Relaxed structures: Rb2CdSn

One point defect at a time was put into Rb2CdSn: Cd vacancy; Sn vacancy; Rb interstitial. The perfect cell has 32 atoms. Its lattice was held, and the atoms relaxed.

A neutral Cd vacancy in Rb2CdSn (Cmcm), 32-atom cell, relaxed in r2SCAN:
{"group": "P2/m", "cell": {"a": 11.028, "b": 11.438, "c": 11.028, "beta": 104.99}, "sites": [["Cd", "1e", 0.5, 0.5, 0], ["Cd", "1f", 0, 0.5, 0.5], ["Cd", "1g", 0.5, 0, 0.5], ["Cd", "2m", 0.2557, 0, 0.255], ["Cd", "2n", 0.2502, 0.5, 0.7506], ["Rb", "4o", 0.0539, 0.331, 0.1956], ["Rb", "4o", 0.196, 0.1707, 0.5554], ["Rb", "4o", 0.2982, 0.1668, 0.9526], ["Rb", "4o", 0.4476, 0.3295, 0.3029], ["Sn", "2m", 0.0008, 0, 0.2238], ["Sn", "2m", 0.4928, 0, 0.7493], ["Sn", "2n", 0.2492, 0.5, 0.0011], ["Sn", "2n", 0.2513, 0.5, 0.4994]]}

A neutral Cd vacancy in Rb2CdSn (Cmcm), 32-atom cell, relaxed in PBEsol:
{"group": "P2/m", "cell": {"a": 10.871, "b": 11.29, "c": 10.871, "beta": 105.16}, "sites": [["Cd", "1e", 0.5, 0.5, 0], ["Cd", "1f", 0, 0.5, 0.5], ["Cd", "1g", 0.5, 0, 0.5], ["Cd", "2m", 0.2532, 0, 0.2542], ["Cd", "2n", 0.2502, 0.5, 0.7504], ["Rb", "4o", 0.0539, 0.3287, 0.1973], ["Rb", "4o", 0.1961, 0.1703, 0.5547], ["Rb", "4o", 0.2982, 0.168, 0.9516], ["Rb", "4o", 0.4486, 0.3282, 0.3028], ["Sn", "2m", 0.0023, 0, 0.7677], ["Sn", "2m", 0.4937, 0, 0.7522], ["Sn", "2n", 0.247, 0.5, 0.003], ["Sn", "2n", 0.2531, 0.5, 0.4974]]}

A neutral Sn vacancy in Rb2CdSn (Cmcm), 32-atom cell, spin-polarized, relaxed in r2SCAN:
{"group": "Amm2", "cell": {"a": 11.438, "b": 13.428, "c": 17.497}, "sites": [["Cd", "4d", 0, 0.1232, 0.8757], ["Cd", "4d", 0, 0.1254, 0.3764], ["Cd", "4e", 0.5, 0.1107, 0.1248], ["Cd", "4e", 0.5, 0.133, 0.6232], ["Rb", "4c", 0.168, 0, 0.5537], ["Rb", "4c", 0.1758, 0, 0.0557], ["Rb", "4c", 0.3289, 0, 0.7933], ["Rb", "4c", 0.3315, 0, 0.3046], ["Rb", "8f", 0.169, 0.2491, 0.1979], ["Rb", "8f", 0.3282, 0.241, 0.4468], ["Sn", "2a", 0, 0, 0.2501], ["Sn", "2a", 0, 0, 0.7482], ["Sn", "2b", 0.5, 0, 0.5014], ["Sn", "4d", 0, 0.2475, 0.0025], ["Sn", "4e", 0.5, 0.2464, 0.2524]]}

A neutral Sn vacancy in Rb2CdSn (Cmcm), 32-atom cell, spin-polarized, relaxed in PBEsol:
{"group": "Amm2", "cell": {"a": 11.29, "b": 13.212, "c": 17.267}, "sites": [["Cd", "4d", 0, 0.1235, 0.8753], ["Cd", "4d", 0, 0.1245, 0.376], ["Cd", "4e", 0.5, 0.109, 0.1268], ["Cd", "4e", 0.5, 0.133, 0.6227], ["Rb", "4c", 0.1692, 0, 0.5533], ["Rb", "4c", 0.1741, 0, 0.0549], ["Rb", "4c", 0.3272, 0, 0.7928], ["Rb", "4c", 0.3287, 0, 0.3051], ["Rb", "8f", 0.1699, 0.2486, 0.198], ["Rb", "8f", 0.3268, 0.2435, 0.4475], ["Sn", "2a", 0, 0, 0.2469], ["Sn", "2a", 0, 0, 0.7458], ["Sn", "2b", 0.5, 0, 0.4991], ["Sn", "4d", 0, 0.2484, 0.0041], ["Sn", "4e", 0.5, 0.2467, 0.2539]]}

A neutral Rb interstitial in Rb2CdSn (Cmcm), 32-atom cell, spin-polarized, relaxed in r2SCAN:
33
Lattice="0 8.7486 6.714 0 -8.7486 6.714 11.4377 0 0" pbc="T T T"
Rb 7.873 -1.221 1.527
Rb 4.035 -1.491 1.744
Cd 11.429 -0.05 3.144
Cd 5.778 4.176 3.252
Sn 11.347 -6.484 4.981
Rb 3.614 -5.529 4.964
Rb 9.519 -3.119 4.98
Rb 1.699 -2.644 4.987
Sn 5.872 -2.25 4.985
Rb 3.881 1.153 4.981
Rb 7.676 1.194 4.98
Sn 11.412 2.024 4.979
Rb 2.069 5.167 4.974
Rb 9.686 5.533 4.98
Sn 5.994 6.322 4.975
Cd 5.783 4.181 6.704
Cd 11.423 -0.049 6.816
Cd 6.119 -4.321 6.861
Sn 5.601 -6.728 8.204
Rb 4.027 -1.472 8.241
Sn 0.227 6.476 8.195
Rb 1.828 2.938 8.262
Rb 9.453 3.114 8.317
Rb 1.826 -5.805 8.407
Rb 9.446 -5.633 8.357
Rb 7.869 -1.222 8.431
Sn 0.218 -2.272 8.478
Sn 5.613 2.029 8.467
Cd 6.134 4.433 9.816
Cd 11.392 0.002 10.062
Rb 3.262 -0.073 11.742
Rb 7.556 1.192 11.692
Cd 11.378 0.004 13.331

A neutral Rb interstitial in Rb2CdSn (Cmcm), 32-atom cell, spin-polarized, relaxed in PBEsol:
33
Lattice="0 8.6336 6.6058 0 -8.6336 6.6058 11.2903 0 0" pbc="T T T"
Rb 7.789 -1.208 1.504
Rb 3.975 -1.488 1.722
Cd 11.27 -0.052 3.104
Cd 5.707 4.12 3.215
Sn 11.206 -6.366 4.9
Rb 3.597 -5.448 4.882
Rb 9.378 -3.076 4.9
Rb 1.675 -2.614 4.908
Sn 5.8 -2.195 4.905
Rb 3.808 1.136 4.901
Rb 7.585 1.176 4.9
Sn 11.248 2.038 4.899
Rb 2.058 5.098 4.894
Rb 9.549 5.468 4.9
Sn 5.929 6.284 4.894
Cd 5.712 4.128 6.581
Cd 11.263 -0.051 6.697
Cd 6.062 -4.254 6.769
Sn 5.511 -6.663 8.076
Rb 3.967 -1.469 8.105
Rb 1.806 2.882 8.134
Sn 0.237 6.364 8.064
Rb 9.31 -5.564 8.224
Rb 9.317 3.068 8.18
Rb 1.805 -5.749 8.265
Sn 0.227 -2.27 8.34
Rb 7.786 -1.207 8.294
Sn 5.524 1.98 8.325
Cd 6.08 4.384 9.64
Cd 11.239 -0.003 9.907
Rb 7.459 1.198 11.503
Rb 3.214 -0.064 11.555
Cd 11.224 0 13.109
